Crystal record: TiCr3Te8 (R-3m)

The starting structure is a calculated one from the Alexandria database (agm006021661).

Method
VASP relaxed the cell in r2SCAN+rVV10, with PBE PAW potentials (Ti_sv, Cr, Te), a 450 eV cutoff, Gaussian smearing of 0.1 eV. That geometry also served for TM (VASP). A copy was also relaxed with rev-vdW-DF2 (VASP).

Computing times, on virtual CPUs of a shared Intel Xeon server
Method | k-points | One run
r2SCAN+rVV10 (VASP) | 5×5×5 | not given
rev-vdW-DF2 (VASP) | 5×5×5 | not given
TM (VASP) | 5×5×5 | not given
HSE06 (VASP) | 3×3×3 | not given
PBEsol+DMFT (w2dynamics) | 6×6×6 | 15 min on 8 CPUs
One run is the wall time to compute the 12-atom cell from scratch, at fixed geometry with those k-points, plus any analysis of its bands, orbitals and charges, which differs between methods. DMFT's k-points and times are for primitive cells, which can have fewer atoms, and one run covers its bands and all the iterations of its loop.

r2SCAN+rVV10 tends to overstate a metal's moments. TM is Tao and Mo's meta-GGA, which comes from an expansion of the density matrix. The density of states is a broadened average over interpolated bands, and can be 20% or more from the value at the Fermi level itself. The spins were started parallel, and another order may lie lower.

Properties
Method | Formation energy (eV/atom) | Spin moment per atom (μB) | Volume per atom (Å³) | Density of states within 0.4 eV of E_F (states/eV per atom)
r2SCAN+rVV10 | −0.460 | 0.64 | 27.09 | 0.40
rev-vdW-DF2 | −0.268 | 0.59 | 26.22 | 0.52
TM | n/a | 0.61 | n/a | 0.46

It has no band gap in r2SCAN+rVV10, and the states at the Fermi level are mainly Te p and Cr d. Dynamical mean-field theory (PBEsol+DMFT in w2dynamics; U = 4.5 eV and J = 0.7 eV on Cr d; U = 3.7 eV and J = 0.57 eV on Ti d; a static U of 2 eV on Te p) describes the paramagnet at 600 K. Such results depend on U and J, and some true Mott insulators stay metals. The paramagnet is a bad metal, in which d electrons of Cr scatter too strongly to form quasiparticles, so it has no mass enhancement. It has unscreened d moments of up to 3.1 μB.

Structure
The crystal is trigonal (R-3m). Its primitive cell in POSCAR format:
TiCr3Te8
1.0
3.7645 2.1734 6.6219
-3.7645 2.1734 6.6219
0 -4.3468 6.6219
Ti Cr Te
1 3 8
Direct
0.5 0.5 0.5
0 0 0.5
0.5 0 0
0 0.5 0
0.2475 0.2475 0.2475
0.7525 0.7525 0.7525
0.2479 0.7548 0.2479
0.7521 0.2452 0.7521
0.2479 0.2479 0.7548
0.7521 0.7521 0.2452
0.7548 0.2479 0.2479
0.2452 0.7521 0.7521